Relaxed structures: Co2FeAl

In Co2FeAl, a fraction x of the Al atoms was replaced by In. Every composition used one cell of 12 atoms with 3 of these sites, and the atoms and the lattice relaxed.

Co2FeAl (I4/mmm), spin-polarized, relaxed in r2SCAN:
{"group": "I4/mmm", "cell": {"a": 4.0, "c": 5.661}, "sites": [["Al", "2b", 0, 0, 0.5], ["Co", "4d", 0, 0.5, 0.25], ["Fe", "2a", 0, 0, 0]]}

Co2FeAl (I4/mmm), spin-polarized, relaxed in PBEsol:
{"group": "I4/mmm", "cell": {"a": 3.977, "c": 5.632}, "sites": [["Al", "2b", 0, 0, 0.5], ["Co", "4d", 0, 0.5, 0.25], ["Fe", "2a", 0, 0, 0]]}

Co2FeAl (I4/mmm), spin-polarized, relaxed in r2SCAN+rVV10:
{"group": "I4/mmm", "cell": {"a": 3.99, "c": 5.647}, "sites": [["Al", "2b", 0, 0, 0.5], ["Co", "4d", 0, 0.5, 0.25], ["Fe", "2a", 0, 0, 0]]}

Co2FeAl (started in I4/mmm), spin-polarized, relaxed in HSE06:
{"group": "Immm", "cell": {"a": 4.017, "b": 4.021, "c": 5.686}, "sites": [["Al", "2c", 0, 0, 0.5], ["Co", "4j", 0, 0.5, 0.25], ["Fe", "2a", 0, 0, 0]]}

Co6Fe3Al2In (Immm), spin-polarized, relaxed in r2SCAN:
{"group": "Immm", "cell": {"a": 4.06, "b": 5.78, "c": 12.19}, "sites": [["Al", "4j", 0, 0.5, 0.3323], ["Co", "4h", 0, 0.2654, 0.5], ["Co", "8l", 0, 0.2428, 0.1711], ["Fe", "2a", 0, 0, 0], ["Fe", "4i", 0, 0, 0.3321], ["In", "2d", 0, 0.5, 0]]}

Co6Fe3Al2In (Immm), spin-polarized, relaxed in r2SCAN+rVV10:
{"group": "Immm", "cell": {"a": 4.048, "b": 5.762, "c": 12.154}, "sites": [["Al", "4j", 0, 0.5, 0.3323], ["Co", "4h", 0, 0.2652, 0.5], ["Co", "8l", 0, 0.2429, 0.171], ["Fe", "2a", 0, 0, 0], ["Fe", "4i", 0, 0, 0.3322], ["In", "2d", 0, 0.5, 0]]}

Co6Fe3Al2In (Immm), spin-polarized, relaxed in HSE06:
{"group": "Immm", "cell": {"a": 4.099, "b": 5.897, "c": 12.363}, "sites": [["Al", "4j", 0, 0.5, 0.3327], ["Co", "4h", 0, 0.2632, 0.5], ["Co", "8l", 0, 0.2434, 0.1697], ["Fe", "2a", 0, 0, 0], ["Fe", "4i", 0, 0, 0.3281], ["In", "2d", 0, 0.5, 0]]}

Co6Fe3AlIn2 (Immm), spin-polarized, relaxed in PBEsol:
{"group": "Immm", "cell": {"a": 4.087, "b": 5.834, "c": 12.29}, "sites": [["Al", "2d", 0, 0.5, 0], ["Co", "4h", 0, 0.2334, 0.5], ["Co", "8l", 0, 0.2599, 0.1602], ["Fe", "2a", 0, 0, 0], ["Fe", "4i", 0, 0, 0.3347], ["In", "4j", 0, 0.5, 0.334]]}

Co6Fe3AlIn2 (Immm), spin-polarized, relaxed in r2SCAN+rVV10:
{"group": "Immm", "cell": {"a": 4.111, "b": 5.855, "c": 12.36}, "sites": [["Al", "2d", 0, 0.5, 0], ["Co", "4h", 0, 0.2354, 0.5], ["Co", "8l", 0, 0.2588, 0.1604], ["Fe", "2a", 0, 0, 0], ["Fe", "4i", 0, 0, 0.3357], ["In", "4j", 0, 0.5, 0.3334]]}

Co2FeIn (Immm), spin-polarized, relaxed in r2SCAN:
{"group": "Immm", "cell": {"a": 4.199, "b": 4.201, "c": 5.945}, "sites": [["Co", "4j", 0, 0.5, 0.2501], ["Fe", "2a", 0, 0, 0], ["In", "2c", 0, 0, 0.5]]}

Co2FeIn (started in Immm), spin-polarized, relaxed in PBEsol:
{"group": "Fm-3m", "cell": {"a": 5.884}, "sites": [["Co", "8c", 0.25, 0.25, 0.25], ["Fe", "4a", 0, 0, 0], ["In", "4b", 0, 0, 0.5]]}

Co2FeIn (Immm), spin-polarized, relaxed in r2SCAN+rVV10:
{"group": "Immm", "cell": {"a": 4.183, "b": 4.186, "c": 5.922}, "sites": [["Co", "4j", 0, 0.5, 0.2501], ["Fe", "2a", 0, 0, 0], ["In", "2c", 0, 0, 0.5]]}

Co2FeIn (Immm), spin-polarized, relaxed in HSE06:
{"group": "Immm", "cell": {"a": 4.333, "b": 4.334, "c": 6.12}, "sites": [["Co", "4j", 0, 0.5, 0.2501], ["Fe", "2a", 0, 0, 0], ["In", "2c", 0, 0, 0.5]]}
